Relaxed structures: NiCu

In NiCu, every Ni atom was replaced by Ti or Ir. Each began in the structure of NiCu, and the atoms and the lattice relaxed within its symmetry.

TiCu (P4/mmm), relaxed in PBEsol (VASP):
{"group": "P4/mmm", "cell": {"a": 2.657, "c": 3.866}, "sites": [["Cu", "1d", 0.5, 0.5, 0.5], ["Ti", "1a", 0, 0, 0]]}
